Relaxed structures: Pd3S4

One point defect at a time was put into Pd3S4: S-on-Pd antisite (6-fold site); Pd interstitial. The perfect cell has 56 atoms. Its lattice was held, and the atoms relaxed.

Pd3S4 (Fd-3m), relaxed in r2SCAN+rVV10:
{"group": "Fd-3m", "origin": 2, "cell": {"a": 10.0}, "sites": [["Pd", "8a", 0.125, 0.125, 0.125], ["Pd", "16d", 0, 0, 0.5], ["S", "32e", 0.0099, 0.0099, 0.7401]]}

A neutral S-on-Pd antisite (6-fold site) in Pd3S4 (Fd-3m), 56-atom cell, relaxed in r2SCAN:
{"group": "R-3m", "cell": {"a": 14.196, "c": 17.386}, "sites": [["Pd", "6c", 0, 0, 0.1268], ["Pd", "9d", 0, 0.5, 0.5], ["Pd", "18f", 0, 0.2495, 0], ["Pd", "18h", 0.0038, 0.5019, 0.876], ["Pd", "18h", 0.083, 0.166, 0.6641], ["S", "3b", 0, 0, 0.5], ["S", "6c", 0, 0, 0.262], ["S", "18h", 0.0015, 0.5008, 0.7404], ["S", "18h", 0.0785, 0.157, 0.4154], ["S", "18h", 0.0899, 0.1799, 0.9195], ["S", "36i", 0.0143, 0.2564, 0.7458]]}

A neutral S-on-Pd antisite (6-fold site) in Pd3S4 (Fd-3m), 56-atom cell, relaxed in PBEsol:
{"group": "R-3m", "cell": {"a": 14.061, "c": 17.221}, "sites": [["Pd", "6c", 0, 0, 0.1273], ["Pd", "9d", 0, 0.5, 0.5], ["Pd", "18f", 0, 0.2493, 0], ["Pd", "18h", 0.0043, 0.5022, 0.8761], ["Pd", "18h", 0.0829, 0.1657, 0.6631], ["S", "3b", 0, 0, 0.5], ["S", "6c", 0, 0, 0.2627], ["S", "18h", 0.0019, 0.501, 0.7406], ["S", "18h", 0.0785, 0.157, 0.4164], ["S", "18h", 0.0899, 0.1798, 0.9194], ["S", "36i", 0.0147, 0.2562, 0.7454]]}

A neutral S-on-Pd antisite (6-fold site) in Pd3S4 (Fd-3m), 56-atom cell, relaxed in r2SCAN+rVV10:
{"group": "R-3m", "cell": {"a": 14.143, "c": 17.321}, "sites": [["Pd", "6c", 0, 0, 0.127], ["Pd", "9d", 0, 0.5, 0.5], ["Pd", "18f", 0, 0.2494, 0], ["Pd", "18h", 0.004, 0.502, 0.8761], ["Pd", "18h", 0.083, 0.1659, 0.6638], ["S", "3b", 0, 0, 0.5], ["S", "6c", 0, 0, 0.2621], ["S", "18h", 0.0017, 0.5009, 0.7407], ["S", "18h", 0.0786, 0.1572, 0.4158], ["S", "18h", 0.0898, 0.1796, 0.9194], ["S", "36i", 0.0142, 0.2563, 0.7457]]}

A neutral Pd interstitial in Pd3S4 (Fd-3m), 56-atom cell, relaxed in r2SCAN:
{"group": "C2", "cell": {"a": 14.196, "b": 14.196, "c": 10.038, "beta": 90.0}, "sites": [["Pd", "2a", 0, 0.1249, 0], ["Pd", "2a", 0, 0.3756, 0], ["Pd", "2a", 0, 0.6265, 0], ["Pd", "2b", 0, 0.3756, 0.5], ["Pd", "2b", 0, 0.8757, 0.5], ["Pd", "4c", 0.1204, 0.7489, 0.7472], ["Pd", "4c", 0.1204, 0.0025, 0.7472], ["Pd", "4c", 0.1254, 0.5011, 0.7492], ["Pd", "4c", 0.1254, 0.2503, 0.7492], ["Pd", "4c", 0.1255, 0.8757, 0.12], ["Pd", "4c", 0.1272, 0.6229, 0.3744], ["Pd", "4c", 0.1273, 0.1284, 0.3743], ["Pd", "4c", 0.1461, 0.3757, 0.1462], ["Pd", "4c", 0.2472, 0.8757, 0.4936], ["Pd", "4c", 0.25, 0.6257, 0], ["S", "4c", 0.0062, 0.8757, 0.7396], ["S", "4c", 0.0081, 0.1279, 0.7603], ["S", "4c", 0.0081, 0.6235, 0.7603], ["S", "4c", 0.0093, 0.3757, 0.7474], ["S", "4c", 0.1216, 0.5066, 0.9907], ["S", "4c", 0.1217, 0.2447, 0.9907], ["S", "4c", 0.1229, 0.7589, 0.5062], ["S", "4c", 0.1229, 0.9924, 0.5061], ["S", "4c", 0.1248, 0.7395, 0.9881], ["S", "4c", 0.1248, 0.0119, 0.988], ["S", "4c", 0.1255, 0.4892, 0.5113], ["S", "4c", 0.1255, 0.2621, 0.5113], ["S", "4c", 0.2275, 0.8757, 0.7275], ["S", "4c", 0.2383, 0.626, 0.7611], ["S", "4c", 0.2384, 0.1254, 0.761], ["S", "4c", 0.2398, 0.3757, 0.7441]]}

A neutral Pd interstitial in Pd3S4 (Fd-3m), 56-atom cell, relaxed in PBEsol:
{"group": "C2", "cell": {"a": 14.061, "b": 14.061, "c": 9.943, "beta": 90.0}, "sites": [["Pd", "2a", 0, 0.1249, 0], ["Pd", "2a", 0, 0.3756, 0], ["Pd", "2a", 0, 0.6265, 0], ["Pd", "2b", 0, 0.3757, 0.5], ["Pd", "2b", 0, 0.8757, 0.5], ["Pd", "4c", 0.12, 0.0027, 0.747], ["Pd", "4c", 0.12, 0.7487, 0.747], ["Pd", "4c", 0.1254, 0.2503, 0.7492], ["Pd", "4c", 0.1254, 0.5011, 0.7492], ["Pd", "4c", 0.1256, 0.8757, 0.1195], ["Pd", "4c", 0.1273, 0.1288, 0.3743], ["Pd", "4c", 0.1273, 0.6226, 0.3742], ["Pd", "4c", 0.1464, 0.3757, 0.1465], ["Pd", "4c", 0.247, 0.8757, 0.493], ["Pd", "4c", 0.25, 0.6257, 0], ["S", "4c", 0.0059, 0.8757, 0.7398], ["S", "4c", 0.008, 0.6232, 0.7604], ["S", "4c", 0.008, 0.1282, 0.7605], ["S", "4c", 0.0091, 0.3757, 0.7475], ["S", "4c", 0.1217, 0.5065, 0.991], ["S", "4c", 0.1217, 0.2449, 0.991], ["S", "4c", 0.1228, 0.9926, 0.5059], ["S", "4c", 0.1228, 0.7587, 0.5059], ["S", "4c", 0.1249, 0.012, 0.9878], ["S", "4c", 0.1249, 0.7394, 0.9878], ["S", "4c", 0.1255, 0.2624, 0.5114], ["S", "4c", 0.1255, 0.489, 0.5113], ["S", "4c", 0.2267, 0.8757, 0.7267], ["S", "4c", 0.2383, 0.1252, 0.7612], ["S", "4c", 0.2383, 0.6261, 0.7612], ["S", "4c", 0.2396, 0.3757, 0.7446]]}

A neutral Pd interstitial in Pd3S4 (Fd-3m), 56-atom cell, relaxed in r2SCAN+rVV10:
{"group": "C2", "cell": {"a": 14.143, "b": 14.143, "c": 10.0, "beta": 90.0}, "sites": [["Pd", "2a", 0, 0.125, 0], ["Pd", "2a", 0, 0.3757, 0], ["Pd", "2a", 0, 0.6263, 0], ["Pd", "2b", 0, 0.3756, 0.5], ["Pd", "2b", 0, 0.8757, 0.5], ["Pd", "4c", 0.1202, 0.7488, 0.7471], ["Pd", "4c", 0.1202, 0.0026, 0.7471], ["Pd", "4c", 0.1253, 0.501, 0.7493], ["Pd", "4c", 0.1253, 0.2503, 0.7493], ["Pd", "4c", 0.1256, 0.8757, 0.1197], ["Pd", "4c", 0.1273, 0.6227, 0.3745], ["Pd", "4c", 0.1275, 0.1286, 0.3743], ["Pd", "4c", 0.1463, 0.3757, 0.1464], ["Pd", "4c", 0.2471, 0.8757, 0.4933], ["Pd", "4c", 0.25, 0.6257, 0], ["S", "4c", 0.0058, 0.8757, 0.7399], ["S", "4c", 0.0077, 0.1281, 0.7601], ["S", "4c", 0.0077, 0.6233, 0.7601], ["S", "4c", 0.0088, 0.3757, 0.7471], ["S", "4c", 0.122, 0.2449, 0.9912], ["S", "4c", 0.1221, 0.5065, 0.9912], ["S", "4c", 0.1228, 0.7587, 0.5058], ["S", "4c", 0.1228, 0.9927, 0.5058], ["S", "4c", 0.1248, 0.7397, 0.9882], ["S", "4c", 0.1248, 0.0117, 0.9881], ["S", "4c", 0.1255, 0.4893, 0.5113], ["S", "4c", 0.1255, 0.262, 0.5112], ["S", "4c", 0.2273, 0.8757, 0.7273], ["S", "4c", 0.2384, 0.626, 0.7609], ["S", "4c", 0.2385, 0.1254, 0.7608], ["S", "4c", 0.2399, 0.3757, 0.7447]]}
